Relaxed structures: TeSO6

In TeSO6, one Te atom in 4 was replaced by V or Nb. All runs used one cell of 32 atoms, in which the atoms and the lattice relaxed.

TeSO6 (R-3), relaxed in PBEsol (GPAW):
{"group": "R-3", "cell": {"a": 4.646, "c": 12.225}, "sites": [["O", "18f", 0.0089, 0.7082, 0.5771], ["S", "3b", 0, 0, 0.5], ["Te", "3a", 0, 0, 0]]}

V substituting for Te in TeSO6 (R-3), 1 in 4, spin-polarized, relaxed in PBEsol (GPAW):
{"group": "R-3", "cell": {"a": 9.275, "c": 12.189}, "sites": [["O", "18f", 0.0026, 0.8532, 0.4226], ["O", "18f", 0.0067, 0.3533, 0.4235], ["O", "18f", 0.0157, 0.8282, 0.7562], ["O", "18f", 0.0344, 0.1832, 0.9124], ["S", "3b", 0, 0, 0.5], ["S", "9d", 0, 0.5, 0.5], ["Te", "9e", 0, 0.5, 0], ["V", "3a", 0, 0, 0]]}

Nb substituting for Te in TeSO6 (R-3), 1 in 4, spin-polarized, relaxed in PBEsol (GPAW):
{"group": "R-3", "cell": {"a": 9.37, "c": 12.278}, "sites": [["Nb", "3a", 0, 0, 0], ["O", "18f", 0.0051, 0.8554, 0.423], ["O", "18f", 0.0071, 0.3552, 0.4214], ["O", "18f", 0.0143, 0.826, 0.7567], ["O", "18f", 0.036, 0.187, 0.9091], ["S", "3b", 0, 0, 0.5], ["S", "9d", 0, 0.5, 0.5], ["Te", "9e", 0, 0.5, 0]]}
